Monoclinic AgV3O2F6 from first principles

The starting structure is that of LiV3O2F6 (P21/c), with Li replaced by Ag.

VASP relaxed the atoms and the lattice in PBE+U, with PBE PAW potentials (O, F, V_pv, Ag), a 520 eV cutoff, Gaussian smearing of 0.05 eV, U = 3.25 eV on V d and 4×5×2 k-points along the computed cell's own vectors. r2SCAN was run once at that geometry, with no U, from the same starting spins. The spins are collinear and spin–orbit coupling is left out, so no moment has an orbital part. An atom's moment is the part within a sphere round it, so the atoms' moments needn't add up to the cell's. In a test, such moments on V to Ni lay typically 0.2 to 0.4 μB from measured ordered moments. In a test, a search of spin orders like the one below ended with antiparallel spins for three in four known antiferromagnets, and with parallel ones for seven in eight ferromagnets.

Computing times, on virtual CPUs of a shared server
Method | k-points | Work | Runs | Total CPU time
PBE+U (VASP) | 4×5×2 | 1 cell of 24 atoms, relaxed | 4 | 6.2 h
r2SCAN (VASP) | 4×5×2 | 1 cell of 24 atoms, fixed geometry | 1 | 2.4 h
A total includes any relaxation, mostly from another method's geometry, and further runs for band edges, spin states, other properties or references, whose cells and meshes can differ.

The PBE+U formation energy is against the pure elements, each relaxed by the same method but with no U on V. It includes the fitted corrections of Wang et al. (2021) that the Materials Project uses: −0.687 eV for each O, −0.462 eV for each F and −1.700 eV for each V. In a test on known compounds, such values lay typically 0.05 eV per atom from measured enthalpies, and over 0.18 in one case of ten. It doesn't show whether the crystal is stable against other compounds.

The crystal is monoclinic (P21/c). Its 24-atom cell in extended XYZ format, in Å:
24
Lattice="5.745 0 -0.0759 0 4.9996 0 -1.4273 0 10.6335" pbc="T T T"
O 2.747 1.604 1.823
O 2.285 4.104 3.418
O 2.033 0.896 7.14
O 1.571 3.396 8.735
F 3.663 4.098 0.806
F 1.119 3.178 0.692
F -0.238 1.208 2.222
F 5.269 3.708 3.018
F 3.913 0.678 4.549
F 1.368 1.598 4.435
F 2.949 3.401 6.122
F 0.405 4.321 6.009
F -0.951 1.291 7.539
F 4.555 3.791 8.335
F 3.199 1.821 9.865
F 0.655 0.901 9.752
V 2.873 2.5 -0.038
V 3.768 0.069 2.609
V 1.263 2.569 2.632
V 2.159 0 5.279
V 3.055 2.431 7.926
V 0.549 4.93 7.949
Ag 0 0 0
Ag -0.714 2.5 5.317

Spin moments in μB, in the same order of atoms:
PBE+U: −0.08 −0.08 −0.08 −0.08 0.00 0.01 0.00 0.00 0.01 0.00 0.00 0.01 0.00 0.00 0.01 0.00 1.94 1.95 1.95 1.94 1.95 1.95 0.00 0.00
r2SCAN: −0.11 −0.11 −0.11 −0.11 0.01 0.02 0.00 0.00 0.02 0.01 0.01 0.02 0.00 0.00 0.02 0.01 1.96 1.92 1.92 1.96 1.92 1.92 0.00 0.00

Net spin moment of the 24-atom cell: PBE+U gives 12.00 μB, r2SCAN gives 12.00 μB
Formation energy: PBE+U gives −2.668 eV/atom
Volume: PBE+U gives 12.70 Å³ per atom

In PBE+U the state given has parallel spins, and a gap at the computed k-points. Its spins started with sizes of 3 μB on V. The crystal was first relaxed from a start with parallel spins, and two other patterns of signs were then tried at that geometry. The first state is the one given. The nearest other had antiparallel spins that cancel, and lay 20 meV per atom of V above it. An order that wasn't tried may lie lower. The relaxation kept the symmetry of the atoms and their starting spins. Any distortions of under 0.02 Å were then averaged out.